Relaxed structures: KInO2

In KInO2, one In atom in 7 was replaced by Al, Si or Zn. All runs used one cell of 28 atoms, in which the atoms and the lattice relaxed.

KInO2 (R-3m), relaxed in r2SCAN:
{"group": "R-3m", "cell": {"a": 3.31, "c": 18.312}, "sites": [["In", "3b", 0, 0, 0.5], ["K", "3a", 0, 0, 0], ["O", "6c", 0, 0, 0.2287]]}

KInO2 (R-3m), relaxed in r2SCAN+D3(BJ):
{"group": "R-3m", "cell": {"a": 3.298, "c": 18.216}, "sites": [["In", "3b", 0, 0, 0.5], ["K", "3a", 0, 0, 0], ["O", "6c", 0, 0, 0.229]]}

Al substituting for In in KInO2 (R-3m), 1 in 7, relaxed in r2SCAN:
{"group": "R-3", "cell": {"a": 8.62, "c": 18.281}, "sites": [["Al", "3a", 0, 0, 0], ["In", "18f", 0.0529, 0.8092, 0.6665], ["K", "3b", 0, 0, 0.5], ["K", "18f", 0.0428, 0.8061, 0.1665], ["O", "6c", 0, 0, 0.2711], ["O", "18f", 0.0418, 0.8266, 0.9413], ["O", "18f", 0.051, 0.8109, 0.3958]]}

Al substituting for In in KInO2 (R-3m), 1 in 7, relaxed in PBEsol:
{"group": "R-3", "cell": {"a": 8.625, "c": 18.152}, "sites": [["Al", "3a", 0, 0, 0], ["In", "18f", 0.0529, 0.8092, 0.6665], ["K", "3b", 0, 0, 0.5], ["K", "18f", 0.0429, 0.8062, 0.1666], ["O", "6c", 0, 0, 0.2705], ["O", "18f", 0.0418, 0.8266, 0.9406], ["O", "18f", 0.0509, 0.8108, 0.3965]]}

Al substituting for In in KInO2 (R-3m), 1 in 7, relaxed in r2SCAN+D3(BJ):
{"group": "R-3", "cell": {"a": 8.587, "c": 18.187}, "sites": [["Al", "3a", 0, 0, 0], ["In", "18f", 0.0529, 0.8093, 0.6665], ["K", "3b", 0, 0, 0.5], ["K", "18f", 0.0425, 0.8057, 0.1666], ["O", "6c", 0, 0, 0.2708], ["O", "18f", 0.0417, 0.8266, 0.941], ["O", "18f", 0.0511, 0.8109, 0.3962]]}

Si substituting for In in KInO2 (R-3m), 1 in 7, relaxed in r2SCAN:
{"group": "R-3", "cell": {"a": 8.645, "c": 18.366}, "sites": [["In", "18f", 0.0533, 0.2435, 0.1665], ["K", "3a", 0, 0, 0], ["K", "18f", 0.0415, 0.2369, 0.6665], ["O", "6c", 0, 0, 0.2298], ["O", "18f", 0.0374, 0.1971, 0.4439], ["O", "18f", 0.051, 0.2413, 0.8958], ["Si", "3b", 0, 0, 0.5]]}

Si substituting for In in KInO2 (R-3m), 1 in 7, relaxed in PBEsol:
{"group": "R-3", "cell": {"a": 8.648, "c": 18.251}, "sites": [["In", "18f", 0.0533, 0.2435, 0.1665], ["K", "3a", 0, 0, 0], ["K", "18f", 0.0417, 0.2369, 0.6666], ["O", "6c", 0, 0, 0.2303], ["O", "18f", 0.0374, 0.1972, 0.4432], ["O", "18f", 0.0511, 0.2414, 0.8964], ["Si", "3b", 0, 0, 0.5]]}

Si substituting for In in KInO2 (R-3m), 1 in 7, relaxed in r2SCAN+D3(BJ):
{"group": "R-3", "cell": {"a": 8.613, "c": 18.264}, "sites": [["In", "18f", 0.0533, 0.8099, 0.6665], ["K", "3b", 0, 0, 0.5], ["K", "18f", 0.0408, 0.8037, 0.1668], ["O", "6c", 0, 0, 0.27], ["O", "18f", 0.0373, 0.8401, 0.9435], ["O", "18f", 0.0512, 0.8098, 0.3962], ["Si", "3a", 0, 0, 0]]}

Zn substituting for In in KInO2 (R-3m), 1 in 7, spin-polarized, relaxed in r2SCAN:
{"group": "R-3", "cell": {"a": 8.7, "c": 18.265}, "sites": [["In", "18f", 0.0497, 0.2405, 0.1666], ["K", "3a", 0, 0, 0], ["K", "18f", 0.0463, 0.2361, 0.6652], ["O", "6c", 0, 0, 0.2288], ["O", "18f", 0.046, 0.2322, 0.4392], ["O", "18f", 0.0494, 0.239, 0.8958], ["Zn", "3b", 0, 0, 0.5]]}

Zn substituting for In in KInO2 (R-3m), 1 in 7, spin-polarized, relaxed in PBEsol:
{"group": "R-3", "cell": {"a": 8.704, "c": 18.129}, "sites": [["In", "18f", 0.0498, 0.8093, 0.6666], ["K", "3b", 0, 0, 0.5], ["K", "18f", 0.0463, 0.8102, 0.1651], ["O", "6c", 0, 0, 0.2705], ["O", "18f", 0.0459, 0.814, 0.9387], ["O", "18f", 0.0496, 0.8105, 0.3965], ["Zn", "3a", 0, 0, 0]]}

Zn substituting for In in KInO2 (R-3m), 1 in 7, spin-polarized, relaxed in r2SCAN+D3(BJ):
{"group": "R-3", "cell": {"a": 8.666, "c": 18.171}, "sites": [["In", "18f", 0.0498, 0.8093, 0.6665], ["K", "3b", 0, 0, 0.5], ["K", "18f", 0.0461, 0.8099, 0.1653], ["O", "6c", 0, 0, 0.2709], ["O", "18f", 0.0459, 0.8141, 0.9389], ["O", "18f", 0.0495, 0.8104, 0.3961], ["Zn", "3a", 0, 0, 0]]}
